Relaxed structures: WVO4

Films of WVO4 with (100) faces were cut to different thicknesses. Each has the bulk's composition, and bare surfaces. Indices refer to the conventional cell of the ordered crystal (Cmmm). On the tetragonal axes of the simpler crystal in which V and W aren't told apart, (100) is of the type {110}. The in-plane lattice was held at the bulk's, and all atoms relaxed.

The (100) surface of WVO4 (Cmmm), 6.6 Å film, spin-polarized, not the ground state, relaxed in PBEsol:
12
Lattice="2.7841 0 0 0 6.7727 0 0 0 19.0297" pbc="T T F"
O 1.392 3.386 6.38
V 0 3.386 7.428
O 0 1.321 7.657
O 0 5.452 7.657
W 1.392 0 8.215
O 1.392 3.386 8.994
O 1.392 0 10.036
W 1.392 3.386 10.814
O 0 2.065 11.372
O 0 4.707 11.372
V 0 0 11.602
O 1.392 0 12.65

The (100) surface of WVO4 (Cmmm), 9.9 Å film, spin-polarized, not the ground state, relaxed in PBEsol:
18
Lattice="2.7841 0 0 0 6.7727 0 0 0 22.3289" pbc="T T F"
O 1.392 3.386 6.603
O 0 1.325 7.511
O 0 5.448 7.511
V 0 3.386 7.665
W 1.392 0 7.988
O 1.392 3.386 9.19
O 1.392 0 9.79
V 0 0 11.164
O 0 1.922 11.164
W 1.392 3.386 11.164
O 0 4.851 11.164
O 1.392 0 12.539
O 1.392 3.386 13.139
W 1.392 0 14.341
V 0 3.386 14.664
O 0 1.325 14.818
O 0 5.448 14.818
O 1.392 3.386 15.726

The (100) surface of WVO4 (Cmmm), 13.2 Å film, spin-polarized, not the ground state, relaxed in PBEsol:
24
Lattice="2.7841 0 0 0 6.7727 0 0 0 25.6282" pbc="T T F"
O 1.392 3.386 6.441
V 0 3.386 7.5
O 0 1.322 7.597
O 0 5.451 7.597
W 1.392 0 8.124
O 1.392 3.386 9.02
O 1.392 0 9.922
W 1.392 3.386 10.917
O 0 1.944 11.122
O 0 4.829 11.122
V 0 0 11.408
O 1.392 0 12.679
O 1.392 3.386 12.949
V 0 3.386 14.221
O 0 1.443 14.506
O 0 5.33 14.506
W 1.392 0 14.711
O 1.392 3.386 15.707
O 1.392 0 16.609
W 1.392 3.386 17.504
O 0 2.064 18.031
O 0 4.708 18.031
V 0 0 18.128
O 1.392 0 19.187
